Zr5Te (C2/m)

The starting structure is a calculated one from the Alexandria database (agm005428974).

Our DFT code relaxed the cell in r2SCAN, with our DFT code's soft PAW datasets, plane waves to 500 eV, Gaussian smearing of 0.1 eV. That geometry also served for BLYP (VASP). A copy was also relaxed with the hybrid HSE06 (our DFT code) and PBEsol (our DFT code).

Computing times, on virtual CPUs of a shared AMD EPYC server
Method | k-points | One run
r2SCAN (our DFT code) | 11×11×7 | 2.6 min on 1 CPU
PBEsol (our DFT code) | 11×11×7 | 90 s on 1 CPU
BLYP (VASP) | 11×11×7 | not given
r2SCAN+SOC (our DFT code) | 11×11×7 | 2.2 min on 4 CPUs
HSE06 (our DFT code) | 9×9×6 | 1.9 min on 8 CPUs
One run is the wall time to compute the 6-atom cell from scratch, at fixed geometry with those k-points, plus any analysis of its bands, orbitals and charges, which differs between methods.

HSE06 tends to make a metal's bands too wide and its moments too large, so a GGA is often nearer to measurement. The density of states is a broadened average over interpolated bands, and can be 20% or more from the value at the Fermi level itself.

Property | Method and value
Formation energy (eV/atom) | r2SCAN gives −0.265, HSE06 gives −0.262, PBEsol gives −0.273
Volume per atom (Å³) | r2SCAN gives 22.89, HSE06 gives 22.88, PBEsol gives 21.94
Bulk modulus (GPa) | PBEsol gives 102
Density of states at E_F (states/eV per atom) | r2SCAN gives 0.97, HSE06 gives 0.67, PBEsol gives 1.11, BLYP gives 1.07
Shear modulus (GPa) | PBEsol gives 25
Debye temperature from elasticity (K) | PBEsol gives 221

It has no band gap in r2SCAN, and the states at the Fermi level are mainly Zr d. It has none in HSE06 either. The machine-learned potential SevenNet-l3i5 has no result, as it relaxes the parent to another structure.

At 0 K, r2SCAN finds no imaginary vibration at the zone centre.

The crystal is monoclinic (C2/m). Its primitive cell in JSON:
{"lattice_angstrom": [[5.8261, -1.8852, -0.0502], [5.8261, 1.8852, -0.0502], [-1.8416, 0.0, 6.2678]], "species": ["Zr", "Zr", "Zr", "Zr", "Zr", "Te"], "fractional": [[0.0, 0.0, 0.0], [0.3305, 0.3305, 0.166], [0.6695, 0.6695, 0.834], [0.3378, 0.3378, 0.6738], [0.6622, 0.6622, 0.3262], [0.0, 0.0, 0.5]]}